Crystal record: Ti2Co2NiSi4 (P-3m1)

The starting structure is that of CoSi2 (Fm-3m), with 1/3 of the Si replaced by Ti and 1/3 of the Co replaced by Ni in one ordered arrangement.

We optimised the atoms and lattice with plane-wave r2SCAN in our DFT code, keeping the symmetry. For comparison we relaxed it with PBEsol (our DFT code), the machine-learned potential PET-OMat-S and the hybrid HSE06 (our DFT code).

Computing times, on virtual CPUs of a shared Intel Xeon server
Method | k-points | One run
r2SCAN (our DFT code) | 10×10×3 | 62 s on 1 CPU
r2SCAN (VASP) | 10×10×3 | not given
PBEsol (our DFT code) | 10×10×3 | 26 s on 1 CPU
MS-PBEl (VASP) | 10×10×3 | not given
r2SCAN+rVV10 (our DFT code) | 10×10×3 | 54 s on 1 CPU
HSE06 (our DFT code) | 10×10×3 | 65 s on 6 CPUs
PET-OMat-S | n/a | under 1 s on 1 CPU
One run is the wall time to compute the 9-atom cell from scratch, at fixed geometry with those k-points, plus any analysis of its bands, orbitals and charges, which differs between methods.

The properties listed below are for a state with no moment on Co or Ni. HSE06 tends to make a metal's bands too wide and its moments too large, so a GGA is often nearer to measurement. The density of states is a broadened average over interpolated bands, and can be 20% or more from the value at the Fermi level itself.

The crystal is trigonal (P-3m1). Its primitive cell in POSCAR format:
Ti2Co2NiSi4
1.0
3.8093 0 0
-1.9047 3.299 0
0 0 9.8147
Si Ti Co Ni
4 2 2 1
Direct
0.6667 0.3333 0.4286
0.3333 0.6667 0.5714
0.3333 0.6667 0.0868
0.6667 0.3333 0.9132
0 0 0.2551
0 0 0.7449
0.6667 0.3333 0.6617
0.3333 0.6667 0.3383
0 0 0

Method | Formation energy (eV/atom) | Bulk modulus (GPa) | Density of states within 0.4 eV of E_F (states/eV per atom) | Shear modulus (GPa)
r2SCAN | −0.524 | n/a | 0.42 | n/a
PBEsol | −0.619 | 172 | 0.45 | 74
PET-OMat-S | −0.529 | 153 | n/a | 63
HSE06 | −0.458 | 177 | 0.33 | n/a

At 0 K, PBEsol finds no imaginary vibration at the zone centre.